Tetragonal Pt7SnSb2 from first principles

The starting structure is a calculated one from the Alexandria database (agm005869084).

Our DFT code relaxed the cell in r2SCAN, with our DFT code's soft PAW datasets, plane waves to 500 eV, Gaussian smearing of 0.1 eV. A copy was also relaxed with PBEsol (our DFT code) and the machine-learned potential PET-OMat-S.

Computing times, on virtual CPUs of a shared AMD EPYC server
Method | k-points | One run
r2SCAN (our DFT code) | 9×9×9 | 2.6 min on 1 CPU
r2SCAN (VASP) | 9×9×9 | not given
PBEsol (our DFT code) | 9×9×9 | 82 s on 1 CPU
r2SCAN+SOC (our DFT code) | 9×9×9 | 2 min on 4 CPUs
HSE06 (our DFT code) | 9×9×9 | 4 min on 16 CPUs
HSEsol (our DFT code) | 9×9×9 | 2.5 min on 16 CPUs
PET-OMat-S | n/a | under 1 s on 1 CPU
One run is the wall time to compute the 10-atom cell from scratch, at fixed geometry with those k-points, plus any analysis of its bands, orbitals and charges, which differs between methods.

The density of states is a broadened average over interpolated bands, and can be 20% or more from the value at the Fermi level itself.

{"space_group": "I4/mmm (No. 139)", "abc_angstrom": [3.979, 3.979, 22.866], "angles": [90, 90, 90], "sites": [["Sn", "2b", 0, 0, 0.5], ["Sb", "4e", 0, 0, 0.1687], ["Pt", "2a", 0, 0, 0], ["Pt", "4d", 0, 0.5, 0.25], ["Pt", "8g", 0, 0.5, 0.09]]}

Formation energy (eV/atom): r2SCAN gives −0.345, PBEsol gives −0.309, PET-OMat-S gives −0.315
Volume per atom (Å³): r2SCAN gives 18.10, PBEsol gives 17.85, PET-OMat-S gives 18.57
Bulk modulus (GPa): PBEsol gives 194, PET-OMat-S gives 162
Density of states at E_F (states/eV per atom): r2SCAN gives 0.23, PBEsol gives 0.24
Shear modulus (GPa): PBEsol gives 63, PET-OMat-S gives 48
Debye temperature from elasticity (K): PBEsol gives 254, PET-OMat-S gives 223
Highest phonon at Γ (cm⁻¹): PBEsol gives 214, PET-OMat-S gives 202

It has no band gap in r2SCAN. It has none in HSE06 or HSEsol either.

At 0 K, PBEsol finds no imaginary vibration at the zone centre.